Relaxed structures: RuTe2

In RuTe2, one Ru atom in 8 was replaced by Sb or Bi. All runs used one cell of 24 atoms, in which the atoms and the lattice relaxed.

RuTe2 (Pa-3), relaxed in PBEsol (GPAW):
{"group": "Pa-3", "cell": {"a": 6.361}, "sites": [["Ru", "4a", 0, 0, 0], ["Te", "8c", 0.1281, 0.6281, 0.8719]]}

Sb substituting for Ru in RuTe2 (Pa-3), 1 in 8, relaxed in PBEsol (GPAW):
{"group": "R-3", "cell": {"a": 9.18, "c": 22.305}, "sites": [["Ru", "3b", 0, 0, 0.5], ["Ru", "9d", 0, 0.5, 0.5], ["Ru", "9e", 0, 0.5, 0], ["Sb", "3a", 0, 0, 0], ["Te", "6c", 0, 0, 0.184], ["Te", "6c", 0, 0, 0.315], ["Te", "18f", 0.0031, 0.252, 0.438], ["Te", "18f", 0.0077, 0.278, 0.9332]]}

Bi substituting for Ru in RuTe2 (Pa-3), 1 in 8, relaxed in PBEsol (GPAW):
{"group": "R-3", "cell": {"a": 9.201, "c": 22.404}, "sites": [["Bi", "3a", 0, 0, 0], ["Ru", "3b", 0, 0, 0.5], ["Ru", "9d", 0, 0.5, 0.5], ["Ru", "9e", 0, 0.5, 0], ["Te", "6c", 0, 0, 0.1839], ["Te", "6c", 0, 0, 0.3149], ["Te", "18f", 0.0025, 0.2515, 0.4379], ["Te", "18f", 0.0075, 0.2808, 0.9322]]}
